Relaxed structures: Cs2Pb2STe2

Films of Cs2Pb2STe2 with (010) faces were cut to different thicknesses. Each has the bulk's composition, and bare surfaces. Indices refer to the conventional cell of the ordered crystal (C2/m). The in-plane lattice was held at the bulk's, and all atoms relaxed.

Cs2Pb2STe2 (C2/m), relaxed in HSE06:
{"group": "C2/m", "cell": {"a": 15.737, "b": 5.327, "c": 8.802, "beta": 120.74}, "sites": [["Cs", "4i", 0.0551, 0.5, 0.3099], ["Pb", "4i", 0.1923, 0, 0.0854], ["S", "2a", 0, 0, 0], ["Te", "4i", 0.1807, 0, 0.7248]]}

The (010) surface of Cs2Pb2STe2 (C2/m), 5.2 Å film, relaxed in HSE06:
14
Lattice="13.5328 -0.0097 0 -0.502 8.7718 0 0 0 15.6177" pbc="T T F"
Cs 10.924 1.306 5.87
Cs 2.106 7.456 5.87
Pb 5.096 2.642 6.807
Te 2.32 3.787 6.793
Te 10.711 4.975 6.793
Pb 7.935 6.121 6.807
S 0 0 7.332
S 6.515 4.381 8.286
Te 4.196 0.594 8.825
Pb 1.42 1.74 8.811
Pb 11.611 7.023 8.811
Te 8.835 8.168 8.825
Cs 9.124 3.065 9.748
Cs 3.907 5.697 9.748

The (010) surface of Cs2Pb2STe2 (C2/m), 5.2 Å film, relaxed in PBEsol:
14
Lattice="13.147 0.0003 0 -0.4812 8.6573 0 0 0 15.6177" pbc="T T F"
Cs 10.522 1.272 5.894
Cs 2.144 7.385 5.894
Pb 4.968 2.624 6.818
Te 2.194 3.762 6.793
Te 10.472 4.896 6.793
Pb 7.698 6.034 6.818
S 0 0 7.259
S 6.333 4.329 8.359
Te 4.139 0.567 8.825
Pb 1.365 1.705 8.8
Pb 11.301 6.952 8.8
Te 8.527 8.091 8.825
Cs 8.958 3.057 9.724
Cs 3.707 5.601 9.724

The (010) surface of Cs2Pb2STe2 (C2/m), 5.2 Å film, relaxed in r2SCAN:
14
Lattice="13.3723 -0.0191 0 -0.5022 8.6852 0 0 0 15.6177" pbc="T T F"
Cs 10.635 1.175 5.855
Cs 2.235 7.491 5.855
Te 2.337 3.694 6.608
Te 10.533 4.972 6.608
Pb 5.111 2.529 6.888
Pb 7.759 6.137 6.888
S 0 0 7.248
S 6.435 4.333 8.37
Pb 1.324 1.804 8.729
Pb 11.546 6.862 8.729
Te 4.098 0.639 9.009
Te 8.772 8.027 9.009
Cs 9.173 3.139 9.763
Cs 3.697 5.527 9.763

The (010) surface of Cs2Pb2STe2 (C2/m), 7.9 Å film, relaxed in HSE06:
21
Lattice="13.5328 -0.0097 0 -0.502 8.7718 0 0 0 18.2355" pbc="T T F"
Pb 9.062 4.208 6.336
Pb 3.969 4.554 6.336
Cs 12.043 1.565 6.588
Cs 0.988 7.197 6.588
Te 2.988 1.772 6.661
S 6.515 4.381 6.682
Te 10.043 6.99 6.661
S 0 0 9.118
Cs 6.015 2.055 9.118
Pb 1.436 2.431 9.118
Te 9.839 3.249 9.118
Te 3.191 5.513 9.118
Pb 11.595 6.331 9.118
Cs 7.016 6.708 9.118
Cs 12.043 1.565 11.647
Te 2.988 1.772 11.574
S 6.515 4.381 11.554
Te 10.043 6.99 11.574
Cs 0.988 7.197 11.647
Pb 9.062 4.208 11.899
Pb 3.969 4.554 11.899

The (010) surface of Cs2Pb2STe2 (C2/m), 7.9 Å film, relaxed in PBEsol:
21
Lattice="13.147 0.0003 0 -0.4812 8.6573 0 0 0 18.2355" pbc="T T F"
Pb 8.866 4.12 6.344
Pb 3.8 4.538 6.344
Cs 11.757 1.555 6.577
Cs 0.909 7.103 6.577
Te 2.823 1.77 6.658
S 6.333 4.329 6.702
Te 9.843 6.888 6.658
S 0 0 9.118
Cs 5.778 2.07 9.118
Pb 1.312 2.47 9.118
Te 9.619 3.175 9.118
Te 3.047 5.482 9.118
Pb 11.354 6.188 9.118
Cs 6.888 6.588 9.118
S 6.333 4.329 11.534
Te 2.823 1.77 11.577
Te 9.843 6.888 11.577
Cs 11.757 1.555 11.658
Cs 0.909 7.103 11.658
Pb 8.866 4.12 11.892
Pb 3.8 4.538 11.892

The (010) surface of Cs2Pb2STe2 (C2/m), 7.9 Å film, relaxed in r2SCAN:
21
Lattice="13.3723 -0.0191 0 -0.5022 8.6852 0 0 0 18.2355" pbc="T T F"
Pb 8.962 4.048 6.332
Pb 3.908 4.618 6.332
Cs 11.956 1.548 6.502
Cs 0.914 7.118 6.502
Te 2.833 1.851 6.619
Te 10.038 6.815 6.619
S 6.435 4.333 6.719
S 0 0 9.118
Cs 5.831 1.984 9.118
Pb 1.305 2.473 9.118
Te 9.715 3.07 9.118
Te 3.155 5.596 9.118
Pb 11.565 6.193 9.118
Cs 7.039 6.682 9.118
S 6.435 4.333 11.516
Te 2.833 1.851 11.616
Te 10.038 6.815 11.616
Cs 11.956 1.548 11.733
Cs 0.914 7.118 11.733
Pb 8.962 4.048 11.903
Pb 3.908 4.618 11.903

The (010) surface of Cs2Pb2STe2 (C2/m), 10.5 Å film, relaxed in HSE06:
28
Lattice="13.5328 -0.0097 0 -0.502 8.7718 0 0 0 20.8532" pbc="T T F"
Pb 4.345 3.407 6.225
Pb 8.685 5.355 6.225
Cs 12.515 1.979 6.396
Cs 0.515 6.783 6.396
Te 4.104 0.456 6.948
Te 8.927 8.306 6.948
S 6.515 4.381 7.398
Te 2.202 4.157 8.254
Te 10.829 4.605 8.254
S 0 0 8.828
Pb 2.396 1.262 9.215
Pb 10.635 7.5 9.215
Cs 7.708 2.051 9.408
Cs 5.322 6.711 9.408
Cs 12.34 2.32 11.445
Cs 0.691 6.442 11.445
Pb 4.119 3.119 11.638
Pb 8.912 5.644 11.638
S 6.515 4.381 12.025
Te 4.313 0.224 12.599
Te 8.718 8.538 12.599
S 0 0 13.455
Te 2.412 3.925 13.905
Te 10.619 4.837 13.905
Cs 7.533 2.393 14.457
Cs 5.498 6.37 14.457
Pb 2.17 0.974 14.628
Pb 10.861 7.788 14.628

The (010) surface of Cs2Pb2STe2 (C2/m), 10.5 Å film, relaxed in PBEsol:
28
Lattice="13.147 0.0003 0 -0.4812 8.6573 0 0 0 20.8532" pbc="T T F"
Pb 4.088 3.42 6.328
Pb 8.578 5.238 6.328
Cs 12.285 1.998 6.599
Cs 0.381 6.66 6.599
Te 3.934 0.443 6.894
Te 8.732 8.215 6.894
S 6.333 4.329 7.363
Te 2.149 4.174 8.541
Te 10.517 4.483 8.541
S 0 0 9.035
Pb 2.411 1.167 9.312
Cs 7.383 1.964 9.334
Cs 5.283 6.694 9.334
Pb 10.254 7.49 9.312
Cs 12.097 2.365 11.519
Pb 3.922 3.162 11.541
Pb 8.744 5.496 11.541
Cs 0.569 6.292 11.519
S 6.333 4.329 11.818
Te 4.184 0.154 12.312
Te 8.481 8.503 12.312
S 0 0 13.49
Te 2.399 3.886 13.959
Te 10.266 4.772 13.959
Cs 7.195 2.332 14.254
Cs 5.471 6.326 14.254
Pb 2.245 0.909 14.525
Pb 10.421 7.748 14.525

The (010) surface of Cs2Pb2STe2 (C2/m), 10.5 Å film, relaxed in r2SCAN:
28
Lattice="13.3723 -0.0191 0 -0.5022 8.6852 0 0 0 20.8532" pbc="T T F"
Pb 4.243 3.431 6.205
Pb 8.627 5.235 6.205
Cs 12.513 1.976 6.385
Cs 0.357 6.69 6.385
Te 4.004 0.448 6.834
Te 8.866 8.219 6.834
S 6.435 4.333 7.391
Te 2.154 4.151 8.318
Te 10.717 4.515 8.318
S 0 0 8.894
Pb 2.415 1.214 9.214
Pb 10.455 7.452 9.214
Cs 7.581 1.968 9.407
Cs 5.289 6.698 9.407
Cs 12.226 2.346 11.447
Cs 0.644 6.32 11.447
Pb 4.02 3.119 11.639
Pb 8.85 5.547 11.639
S 6.435 4.333 11.96
Te 4.282 0.182 12.535
Te 8.589 8.485 12.535
S 0 0 13.463
Te 2.431 3.886 14.019
Te 10.439 4.781 14.019
Cs 7.295 2.338 14.469
Cs 5.575 6.328 14.469
Pb 2.192 0.902 14.649
Pb 10.678 7.764 14.649

The (010) surface of Cs2Pb2STe2 (C2/m), 13.1 Å film, relaxed in HSE06:
35
Lattice="13.5328 -0.0097 0 -0.502 8.7718 0 0 0 23.471" pbc="T T F"
Pb 4.151 3.648 6.223
Pb 8.88 5.114 6.223
Cs 12.142 1.879 6.575
Cs 0.889 6.883 6.575
Te 4.13 0.698 6.762
Te 8.901 8.064 6.762
S 6.515 4.381 7.021
Te 10.375 4.235 8.785
Te 2.656 4.527 8.785
S 0 0 8.979
Pb 2.434 1.386 9.139
Pb 10.597 7.376 9.139
Cs 7.226 1.931 9.161
Cs 5.805 6.831 9.161
Te 4.297 0.662 11.735
Cs 12.214 1.951 11.735
Pb 3.98 3.718 11.735
S 6.515 4.381 11.735
Pb 9.051 5.044 11.735
Cs 0.817 6.811 11.735
Te 8.734 8.1 11.735
Pb 2.434 1.386 14.332
Cs 7.226 1.931 14.31
Cs 5.805 6.831 14.31
Pb 10.597 7.376 14.332
S 0 0 14.492
Te 10.375 4.235 14.686
Te 2.656 4.527 14.686
S 6.515 4.381 16.45
Te 4.13 0.698 16.709
Te 8.901 8.064 16.709
Cs 12.142 1.879 16.896
Cs 0.889 6.883 16.896
Pb 4.151 3.648 17.248
Pb 8.88 5.114 17.248

The (010) surface of Cs2Pb2STe2 (C2/m), 13.1 Å film, relaxed in PBEsol:
35
Lattice="13.147 0.0003 0 -0.4812 8.6573 0 0 0 23.471" pbc="T T F"
Pb 3.963 3.586 6.309
Pb 8.703 5.072 6.309
Cs 11.899 1.877 6.691
Cs 0.767 6.781 6.691
Te 4.001 0.639 6.832
Te 8.665 8.018 6.832
S 6.333 4.329 7.052
Te 10.129 4.16 8.876
Te 2.537 4.498 8.876
S 0 0 9.112
Pb 2.398 1.349 9.247
Cs 7.009 1.919 9.193
Cs 5.657 6.739 9.193
Pb 10.268 7.309 9.247
Te 4.254 0.504 11.735
Cs 11.899 2 11.735
Pb 3.83 3.597 11.735
S 6.333 4.329 11.735
Pb 8.836 5.06 11.735
Cs 0.767 6.658 11.735
Te 8.412 8.154 11.735
Pb 2.398 1.349 14.224
Pb 10.268 7.309 14.224
Cs 7.009 1.919 14.278
Cs 5.657 6.739 14.278
S 0 0 14.359
Te 10.129 4.16 14.595
Te 2.537 4.498 14.595
S 6.333 4.329 16.419
Te 4.001 0.639 16.639
Te 8.665 8.018 16.639
Cs 11.899 1.877 16.78
Cs 0.767 6.781 16.78
Pb 3.963 3.586 17.162
Pb 8.703 5.072 17.162

The (010) surface of Cs2Pb2STe2 (C2/m), 13.1 Å film, relaxed in r2SCAN:
35
Lattice="13.3723 -0.0191 0 -0.5022 8.6852 0 0 0 23.471" pbc="T T F"
Pb 4.051 3.599 6.185
Pb 8.82 5.067 6.185
Te 4.025 0.624 6.643
Cs 12.197 1.931 6.567
Cs 0.673 6.735 6.567
Te 8.845 8.042 6.643
S 6.435 4.333 6.949
Te 10.322 4.229 8.784
Te 2.548 4.437 8.784
S 0 0 9.042
Pb 2.459 1.289 9.131
Cs 7.16 1.905 9.126
Cs 5.711 6.761 9.126
Pb 10.411 7.377 9.131
Te 4.321 0.564 11.735
Cs 12.136 2.011 11.735
Pb 3.908 3.626 11.735
S 6.435 4.333 11.735
Pb 8.962 5.04 11.735
Cs 0.734 6.655 11.735
Te 8.549 8.102 11.735
Pb 2.459 1.289 14.34
Cs 7.16 1.905 14.345
Cs 5.711 6.761 14.345
Pb 10.411 7.377 14.34
S 0 0 14.429
Te 10.322 4.229 14.687
Te 2.548 4.437 14.687
S 6.435 4.333 16.522
Te 4.025 0.624 16.828
Te 8.845 8.042 16.828
Cs 12.197 1.931 16.904
Cs 0.673 6.735 16.904
Pb 4.051 3.599 17.286
Pb 8.82 5.067 17.286
